Ba2Sr3Cr5O15 (P4mm)

The starting structure is that of Ba4SrSn5O15 (P4/mmm), with Sn replaced by Cr, and the Ba on one of its sites replaced by Sr.

VASP relaxed the atoms and the lattice in PBE+U, with PBE PAW potentials (O, Cr_pv, Sr_sv, Ba_sv_GW), a 520 eV cutoff, Gaussian smearing of 0.05 eV, U = 3.7 eV on Cr d and 6×6×1 k-points along the computed cell's own vectors. r2SCAN was run once at that geometry, with no U, from the same starting spins. Its potential for Cr has the 3p shell in the core. The spins are collinear and spin–orbit coupling is left out, so no moment has an orbital part. An atom's moment is the part within a sphere round it, so the atoms' moments needn't add up to the cell's. In a test, such moments on V to Ni lay typically 0.2 to 0.4 μB from measured ordered moments. In a test, a search of spin orders like the one below ended with antiparallel spins for three in four known antiferromagnets, and with parallel ones for seven in eight ferromagnets.

Computing times, on virtual CPUs of a shared Intel Xeon server
Method | k-points | Work | Runs | Total CPU time
PBE+U (VASP) | 6×6×1 | 1 cell of 25 atoms, relaxed | 18 | 17 h
r2SCAN (VASP) | 6×6×1 | 1 cell of 25 atoms, fixed geometry | 1 | 5.5 h
A total includes any relaxation, mostly from another method's geometry, and further runs for band edges, spin states, other properties or references, whose cells and meshes can differ.

The relaxed crystal lies within 0.1 Å of the higher symmetry P4/mmm. In a test of crystals so near a higher symmetry, about one in twenty had stopped over 1 meV per atom short of its minimum. In a metal, r2SCAN tends to overstate moments. The PBE+U formation energy is against the pure elements, each relaxed by the same method but with no U on Cr. It includes the fitted corrections of Wang et al. (2021) that the Materials Project uses: −0.687 eV for each O and −1.999 eV for each Cr. In a test on known compounds, such values lay typically 0.05 eV per atom from measured enthalpies, and over 0.18 in one case of ten. It doesn't show whether the crystal is stable against other compounds.

The crystal is tetragonal, P4mm (No. 99), with a = 3.902 Å, c = 19.884 Å. These and the sites are of the conventional cell, and the computed one has 25 atoms.

Element | Site | Position | Spin moment in PBE+U (μB) | Spin moment in r2SCAN (μB)
O | 1a | 0, 0, 0.0002 | 0.00 | 0.00
O | 1a | 0, 0, 0.2050 | 0.03 | 0.03
O | 1a | 0, 0, 0.4094 | 0.11 | 0.09
O | 1a | 0, 0, 0.5901 | 0.11 | 0.08
O | 1a | 0, 0, 0.7945 | 0.02 | 0.02
O | 2c | 0, 1/2, 0.9010 | −0.09 | −0.06
O | 2c | 0, 1/2, 0.0992 | 0.09 | 0.05
O | 2c | 0, 1/2, 0.3110 | −0.08 | −0.05
O | 2c | 0, 1/2, 0.4998 | −0.01 | −0.04
O | 2c | 0, 1/2, 0.6887 | −0.08 | −0.05
Cr | 1a | 0, 0, 0.9030 | 2.33 | 2.19
Cr | 1a | 0, 0, 0.0985 | −2.35 | −2.21
Cr | 1a | 0, 0, 0.3024 | 2.36 | 2.22
Cr | 1a | 0, 0, 0.4998 | −1.37 | −1.28
Cr | 1a | 0, 0, 0.6972 | 2.36 | 2.22
Sr | 1b | 1/2, 1/2, 0.0006 | 0.00 | 0.00
Sr | 1b | 1/2, 1/2, 0.4031 | 0.00 | 0.00
Sr | 1b | 1/2, 1/2, 0.5966 | 0.00 | 0.00
Ba | 1b | 1/2, 1/2, 0.2007 | 0.00 | 0.00
Ba | 1b | 1/2, 1/2, 0.7995 | 0.00 | −0.01

Property | Method and value
Net spin moment of the 25-atom cell | PBE+U gives 3.35 μB, r2SCAN gives 3.19 μB
Formation energy | PBE+U gives −2.546 eV/atom
Volume | PBE+U gives 12.11 Å³ per atom

In PBE+U the state given has antiparallel spins that don't cancel, and no gap or one of under 0.1 eV. Its spins started with sizes of 4 μB on Cr. The crystal was first relaxed from a start with parallel spins, and two other patterns of signs were then tried at that geometry. The lower lay 11 meV per atom of Cr below the first state, so it was relaxed in its turn and is the one given. The first had parallel spins, with a net moment of 10.00 μB for this cell. An order that wasn't tried may lie lower. The relaxation kept the symmetry of the atoms and their starting spins. Any distortions of under 0.02 Å were then averaged out. The crystal started in the space group P4/mmm and ended in P4mm. That change may belong to this one state at 0 K, and need not be seen in a sample.